Relaxed structures: Fe3C

Biaxial strain was applied to Fe3C in the (0001) plane. Positive strain is tensile. The atoms and the rest of the lattice relaxed, so that the only stress is the imposed one.

Fe3C (P6322), spin-polarized, relaxed in PBEsol (VASP):
{"group": "P6_322", "cell": {"a": 4.581, "c": 4.256}, "sites": [["C", "2c", "1/3", "2/3", 0.25], ["Fe", "6g", 0, 0.3188, 0]]}

Fe3C (P6322), -0.75% biaxial strain in the (0001) plane, spin-polarized, relaxed in PBEsol (VASP):
{"group": "P6_322", "cell": {"a": 4.547, "c": 4.284}, "sites": [["C", "2c", "1/3", "2/3", 0.25], ["Fe", "6g", 0, 0.3185, 0]]}

Fe3C (P6322), -1.5% biaxial strain in the (0001) plane, spin-polarized, relaxed in PBEsol (VASP):
{"group": "P6_322", "cell": {"a": 4.513, "c": 4.315}, "sites": [["C", "2c", "1/3", "2/3", 0.25], ["Fe", "6g", 0, 0.3183, 0]]}

Fe3C (P6322), -2.25% biaxial strain in the (0001) plane, spin-polarized, relaxed in PBEsol (VASP):
{"group": "P6_322", "cell": {"a": 4.478, "c": 4.347}, "sites": [["C", "2c", "1/3", "2/3", 0.25], ["Fe", "6g", 0, 0.3181, 0]]}

Fe3C (P6322), -2.25% biaxial strain in the (0001) plane, other dimensions held, spin-polarized, relaxed in PBEsol (VASP):
{"group": "P6_322", "cell": {"a": 4.478, "c": 4.256}, "sites": [["C", "2c", "1/3", "2/3", 0.25], ["Fe", "6g", 0, 0.3166, 0]]}
